Relaxed structures: NaBa6Sc

In NaBa6Sc, every Na atom was replaced by Li, Mg or K. Each began in the structure of NaBa6Sc, and the atoms and the lattice relaxed within its symmetry.

MgBa6Sc (P-6m2), held on the lattice of NaBa6Sc, relaxed in PBE (VASP):
{"group": "P-6m2", "cell": {"a": 8.441, "c": 6.874}, "sites": [["Ba", "3j", 0.3234, 0.1617, 0], ["Ba", "3k", 0.0122, 0.5061, 0.5], ["Mg", "1b", 0, 0, 0.5], ["Sc", "1c", "1/3", "2/3", 0]]}
